Crystal record: Pd4SiGe3 (P21/m)

The starting structure is that of PdGe (Pnma), with 1/4 of the Ge replaced by Si in one ordered arrangement.

The DFT code relaxed the cell in PBEsol, with the DFT code's soft PAW datasets, plane waves to 420 eV, Gaussian smearing of 0.1 eV. A copy was also relaxed with the machine-learned potential PET-OMat-S and r2SCAN.

Computing times, on virtual CPUs of a shared Intel Xeon (Granite Rapids) server
Method | k-points | One run
PBEsol | 5×9×3 | 2.1 min on 2 CPUs
r2SCAN | 5×9×3 | 88 s on 4 CPUs
PET-OMat-S | n/a | under 1 s on 1 CPU
One run is the wall time to compute the 16-atom cell from scratch, at fixed geometry with those k-points, plus any analysis of its bands, orbitals and charges, which differs between methods.

The density of states is a broadened average over interpolated bands, and can be 20% or more from the value at the Fermi level itself.

Formation energy (eV/atom): PBEsol gives −0.536, PET-OMat-S gives −0.464, r2SCAN gives −0.441
Bulk modulus (GPa): PET-OMat-S gives 127
Density of states within 0.4 eV of E_F (states/eV per atom): PBEsol gives 0.28, r2SCAN gives 0.27

At 0 K, PET-OMat-S finds no imaginary vibration in a supercell of 64 atoms.

{"space_group": "P21/m (No. 11)", "abc_angstrom": [5.719, 3.496, 12.405], "angles": [90, 90.11, 90], "sites": [["Si", "2e", 0.1825, 0.25, 0.7115], ["Ge", "2e", 0.1848, 0.25, 0.213], ["Ge", "2e", 0.6824, 0.25, 0.5406], ["Ge", "2e", 0.6837, 0.25, 0.0378], ["Pd", "2e", 0.0064, 0.25, 0.9027], ["Pd", "2e", 0.0006, 0.75, 0.5977], ["Pd", "2e", 0.5015, 0.75, 0.1583], ["Pd", "2e", 0.5175, 0.25, 0.3425]]}